Relaxed structures: RhO2

Films of RhO2 with (100) faces were cut to different thicknesses. Each has the bulk's composition, and bare surfaces. The in-plane lattice was held at the bulk's, and all atoms relaxed.

RhO2 (P42/mnm), relaxed in PBEsol (Quantum ESPRESSO):
{"group": "P4_2/mnm", "cell": {"a": 4.476, "c": 3.086}, "sites": [["O", "4f", 0.193, 0.807, 0.5], ["Rh", "2a", 0, 0, 0]]}

The (100) surface of RhO2 (P42/mnm), 4.5 Å film, relaxed in PBEsol (Quantum ESPRESSO):
6
Lattice="4.4761 0 0 0 3.086 0 0 0 16.9555" pbc="T T F"
O 3.12 0 6.514
Rh 2.378 1.543 7.396
O 1.216 0 7.974
O 3.454 1.543 8.982
Rh 0.14 0 9.559
O 0.882 1.543 10.442

The (100) surface of RhO2 (P42/mnm), 6.7 Å film, relaxed in PBEsol (Quantum ESPRESSO):
9
Lattice="4.4761 0 0 0 3.086 0 0 0 19.1878" pbc="T T F"
O 2.974 0 6.472
Rh 2.257 1.543 7.367
O 1.183 0 8.034
O 3.453 1.543 8.874
Rh 0 0 9.594
O 1.023 1.543 10.314
O 3.293 0 11.153
Rh 2.219 1.543 11.821
O 1.502 0 12.716

The (100) surface of RhO2 (P42/mnm), 8.9 Å film, relaxed in PBEsol (Quantum ESPRESSO):
12
Lattice="4.4761 0 0 0 3.086 0 0 0 21.4201" pbc="T T F"
O 3.016 0 6.449
Rh 2.318 1.543 7.354
O 1.249 0 8.04
O 3.517 1.543 8.865
Rh 0.062 0 9.572
O 1.029 1.543 10.344
O 3.267 0 11.077
Rh 2.3 1.543 11.848
O 1.279 0 12.556
O 3.487 1.543 13.381
Rh 0.08 0 14.066
O 0.778 1.543 14.971

The (100) surface of RhO2 (P42/mnm), 11.2 Å film, relaxed in PBEsol (Quantum ESPRESSO):
15
Lattice="4.4761 0 0 0 3.086 0 0 0 23.6524" pbc="T T F"
O 2.955 0 6.43
Rh 2.262 1.543 7.344
O 1.212 0 8.049
O 3.481 1.543 8.837
Rh 0.006 0 9.566
O 0.949 1.543 10.366
O 3.167 0 11.028
Rh 2.238 1.543 11.826
O 1.309 0 12.624
O 3.527 1.543 13.287
Rh 4.47 0 14.086
O 0.995 1.543 14.816
O 3.264 0 15.603
Rh 2.214 1.543 16.308
O 1.522 0 17.223
